Monoclinic SrHfZn3CdSb4 from first principles

SrHfZn3CdSb4 was modelled from SrZrZn4Sb4 (P2/m; itself made from EuCd2Sb2 by substitution) by replacing Zr by Hf, then replacing 25% of the Zn by Cd in an ordered pattern.

The geometry is from PBEsol (VASP, 450 eV cutoff) under symmetry constraints. Single-point runs followed with LAK (VASP).

Computing times, on virtual CPUs of a shared server
Method | k-points | One run
PBEsol (VASP) | 5×6×4 | 4.4 min on 1 CPU
LAK (VASP) | 5×6×4 | 7 min on 4 CPUs
One run is the wall time to compute the 10-atom cell from scratch, at fixed geometry with those k-points, plus any analysis of its bands, orbitals and charges, which differs between methods.

The density of states is a broadened average over interpolated bands, and can be 20% or more from the value at the Fermi level itself. The k-mesh alone can make changes of about 3% in the density of states, so its trend here is hardly resolved.

Method | Formation energy (eV/atom) | Volume per atom (Å³) | Density of states within 0.4 eV of E_F (states/eV per atom)
PBEsol | −0.210 | 23.98 | 0.36
LAK | n/a | n/a | 0.29

It has no band gap in PBEsol, and the states at the Fermi level are mainly Hf d and Sb p. The machine-learned potential MACE-MPA-0 has no result, as it relaxes the crystal to another structure.

The crystal is monoclinic (Pm). Its primitive cell in extended XYZ format, in Å:
10
Lattice="6.9299 0 -0.0332 0 4.9202 0 -0.1161 0 7.0324" pbc="T T T"
Cd 3.282 0 0.709
Zn 4.798 2.46 1.58
Zn 1.956 2.46 5.79
Zn 3.835 0 5.097
Sr 6.896 0 0.098
Hf -0.028 2.46 3.724
Sb 5.249 0 2.877
Sb 1.941 2.46 1.54
Sb 4.827 2.46 5.864
Sb 1.372 0 4.202